Relaxed structures: Ba2Pt3Zn6

Films of Ba2Pt3Zn6 with (10-10) faces were cut to different thicknesses. Each has the bulk's composition, and bare surfaces. Indices refer to the conventional cell of the ordered crystal (P-62m). The in-plane lattice was held at the bulk's, and all atoms relaxed.

Ba2Pt3Zn6 (P-62m), relaxed in PBEsol:
{"group": "P-62m", "cell": {"a": 7.805, "c": 4.216}, "sites": [["Ba", "2c", "1/3", "2/3", 0], ["Pt", "3g", 0, 0.6274, 0.5], ["Zn", "3f", 0, 0.8135, 0], ["Zn", "3g", 0, 0.2844, 0.5]]}

The (10-10) surface of Ba2Pt3Zn6 (P-62m), 6.8 Å film, relaxed in r2SCAN:
11
Lattice="7.8831 0 0 0 4.2838 0 0 0 18.0343" pbc="T T F"
Ba 7.836 0 6.617
Pt 5.398 2.142 6.784
Zn 2.998 2.142 7.488
Zn 4.533 0 7.657
Zn 2.351 0 9.017
Pt 0.987 2.142 9.017
Zn 6.374 2.142 9.017
Zn 4.533 0 10.377
Zn 2.998 2.142 10.546
Pt 5.398 2.142 11.25
Ba 7.836 0 11.418

The (10-10) surface of Ba2Pt3Zn6 (P-62m), 6.8 Å film, relaxed in PBEsol:
11
Lattice="7.8048 0 0 0 4.2162 0 0 0 18.0343" pbc="T T F"
Ba 7.757 0 6.654
Pt 5.362 2.108 6.734
Zn 2.975 2.108 7.506
Zn 4.519 0 7.69
Zn 2.327 0 9.017
Pt 0.935 2.108 9.017
Zn 6.242 2.108 9.017
Zn 4.519 0 10.344
Zn 2.975 2.108 10.528
Pt 5.362 2.108 11.3
Ba 7.757 0 11.381

The (10-10) surface of Ba2Pt3Zn6 (P-62m), 13.5 Å film, relaxed in r2SCAN:
22
Lattice="7.8831 0 0 0 4.2838 0 0 0 24.7935" pbc="T T F"
Ba 0.037 0 6.596
Pt 5.498 2.142 6.695
Zn 4.592 0 7.522
Zn 3.159 2.142 7.666
Pt 0.991 2.142 8.942
Zn 2.377 0 9.012
Zn 6.316 2.142 9.025
Zn 4.624 0 10.145
Zn 2.684 2.142 10.964
Ba 7.808 0 11.312
Pt 5.269 2.142 11.377
Pt 1.327 2.142 13.417
Ba 3.866 0 13.482
Zn 6.626 2.142 13.829
Zn 0.683 0 14.648
Zn 6.319 0 15.782
Zn 2.375 2.142 15.768
Pt 4.933 2.142 15.851
Zn 7.101 2.142 17.128
Zn 0.651 0 17.272
Pt 1.557 2.142 18.098
Ba 3.979 0 18.197

The (10-10) surface of Ba2Pt3Zn6 (P-62m), 13.5 Å film, relaxed in PBEsol:
22
Lattice="7.8048 0 0 0 4.2162 0 0 0 24.7935" pbc="T T F"
Ba 0.029 0 6.651
Pt 5.457 2.108 6.698
Zn 4.585 0 7.631
Zn 3.117 2.108 7.664
Pt 0.938 2.108 8.929
Zn 2.356 0 9.052
Zn 6.19 2.108 9.067
Zn 4.57 0 10.218
Zn 2.681 2.108 10.951
Ba 7.738 0 11.3
Pt 5.266 2.108 11.479
Pt 1.363 2.108 13.315
Ba 3.836 0 13.494
Zn 6.583 2.108 13.843
Zn 0.667 0 14.575
Zn 6.259 0 15.741
Zn 2.287 2.108 15.726
Pt 4.84 2.108 15.864
Zn 7.019 2.108 17.129
Zn 0.683 0 17.163
Ba 3.932 0 18.142
Pt 1.555 2.108 18.096

The (10-10) surface of Ba2Pt3Zn6 (P-62m), 20.3 Å film, relaxed in r2SCAN:
33
Lattice="7.8831 0 0 0 4.2838 0 0 0 31.5526" pbc="T T F"
Ba 0.037 0 6.543
Pt 5.493 2.142 6.656
Zn 4.608 0 7.516
Zn 3.117 2.142 7.507
Pt 1.011 2.142 8.87
Zn 2.408 0 8.957
Zn 6.319 2.142 8.991
Zn 4.638 0 10.137
Zn 2.738 2.142 10.909
Ba 7.846 0 11.248
Pt 5.326 2.142 11.375
Pt 1.414 2.142 13.279
Ba 3.91 0 13.482
Zn 6.705 2.142 13.808
Zn 0.699 0 14.514
Zn 6.381 0 15.776
Zn 2.249 2.142 15.776
Pt 4.962 2.142 15.776
Zn 0.699 0 17.039
Zn 6.705 2.142 17.745
Ba 3.91 0 18.071
Pt 1.414 2.142 18.274
Pt 5.326 2.142 20.178
Ba 7.846 0 20.304
Zn 2.738 2.142 20.644
Zn 4.638 0 21.416
Zn 2.408 0 22.595
Zn 6.319 2.142 22.562
Pt 1.011 2.142 22.682
Zn 4.608 0 24.036
Zn 3.117 2.142 24.046
Pt 5.493 2.142 24.896
Ba 0.037 0 25.009

The (10-10) surface of Ba2Pt3Zn6 (P-62m), 20.3 Å film, relaxed in PBEsol:
33
Lattice="7.8048 0 0 0 4.2162 0 0 0 31.5526" pbc="T T F"
Ba 0.037 0 6.63
Pt 5.461 2.108 6.695
Zn 4.604 0 7.647
Zn 3.09 2.108 7.559
Pt 0.961 2.108 8.897
Zn 2.387 0 9.028
Zn 6.203 2.108 9.068
Zn 4.591 0 10.231
Zn 2.732 2.108 10.925
Ba 7.777 0 11.279
Pt 5.311 2.108 11.496
Pt 1.418 2.108 13.256
Ba 3.859 0 13.512
Zn 6.641 2.108 13.838
Zn 0.688 0 14.518
Zn 6.305 0 15.776
Zn 2.191 2.108 15.776
Pt 4.86 2.108 15.776
Zn 0.688 0 17.035
Zn 6.641 2.108 17.715
Ba 3.859 0 18.04
Pt 1.418 2.108 18.296
Pt 5.311 2.108 20.056
Ba 7.777 0 20.274
Zn 2.732 2.108 20.627
Zn 4.591 0 21.322
Zn 2.387 0 22.525
Zn 6.203 2.108 22.484
Pt 0.961 2.108 22.656
Zn 4.604 0 23.905
Zn 3.09 2.108 23.994
Ba 0.037 0 24.922
Pt 5.461 2.108 24.858
